Relaxed structures: MgZn2O3

One point defect at a time was put into MgZn2O3: O vacancy (site 6 of 6); Li interstitial. The perfect cell has 48 atoms. Its lattice was held, and the atoms relaxed.

A neutral O vacancy (site 6 of 6) in MgZn2O3 (P3m1), 48-atom cell, relaxed in PBE (VASP):
{"group": "P3m1", "cell": {"a": 6.59, "c": 15.73}, "sites": [["Mg", "1a", 0, 0, 0.3323], ["Mg", "1a", 0, 0, 0.6598], ["Mg", "3d", 0.5001, 0.0002, 0.6663], ["Mg", "3d", 0.5002, 0.0004, 0.3318], ["O", "1a", 0, 0, 0.1291], ["O", "1a", 0, 0, 0.4605], ["O", "1c", "2/3", "1/3", 0.2956], ["O", "1c", "2/3", "1/3", 0.629], ["O", "1c", "2/3", "1/3", 0.9608], ["O", "3d", 0.0006, 0.5003, 0.1277], ["O", "3d", 0.0029, 0.5015, 0.793], ["O", "3d", 0.1657, 0.3314, 0.9594], ["O", "3d", 0.1666, 0.3333, 0.2964], ["O", "3d", 0.1667, 0.3334, 0.6288], ["O", "3d", 0.5002, 0.0004, 0.4596], ["Zn", "1a", 0, 0, 0.0009], ["Zn", "1c", "2/3", "1/3", 0.1671], ["Zn", "1c", "2/3", "1/3", 0.5014], ["Zn", "1c", "2/3", "1/3", 0.8328], ["Zn", "3d", 0.0012, 0.5006, 0.9985], ["Zn", "3d", 0.1544, 0.3088, 0.8308], ["Zn", "3d", 0.167, 0.334, 0.1681], ["Zn", "3d", 0.1674, 0.3348, 0.5002]]}

A neutral Li interstitial in MgZn2O3 (P3m1), 48-atom cell, relaxed in PBE (VASP):
{"group": "P3m1", "cell": {"a": 6.59, "c": 15.73}, "sites": [["Li", "1a", 0, 0, 0.0837], ["Mg", "1c", "2/3", "1/3", 0.3384], ["Mg", "1c", "2/3", "1/3", 0.6632], ["Mg", "3d", 0.166, 0.332, 0.6631], ["Mg", "3d", 0.1679, 0.3358, 0.3341], ["O", "1b", "1/3", "2/3", 0.2924], ["O", "1b", "1/3", "2/3", 0.6294], ["O", "1b", "1/3", "2/3", 0.9523], ["O", "1c", "2/3", "1/3", 0.127], ["O", "1c", "2/3", "1/3", 0.4631], ["O", "1c", "2/3", "1/3", 0.7908], ["O", "3d", 0.1602, 0.3204, 0.1254], ["O", "3d", 0.1653, 0.3307, 0.79], ["O", "3d", 0.1673, 0.3346, 0.4601], ["O", "3d", 0.3306, 0.1653, 0.9604], ["O", "3d", 0.3332, 0.1666, 0.6284], ["O", "3d", 0.3352, 0.1676, 0.2994], ["Zn", "1b", "1/3", "2/3", 0.1644], ["Zn", "1b", "1/3", "2/3", 0.5021], ["Zn", "1b", "1/3", "2/3", 0.8231], ["Zn", "1c", "2/3", "1/3", 0.9983], ["Zn", "3d", 0.173, 0.3459, 0.992], ["Zn", "3d", 0.3318, 0.1659, 0.5014], ["Zn", "3d", 0.3339, 0.1669, 0.8305], ["Zn", "3d", 0.3488, 0.1744, 0.1746]]}
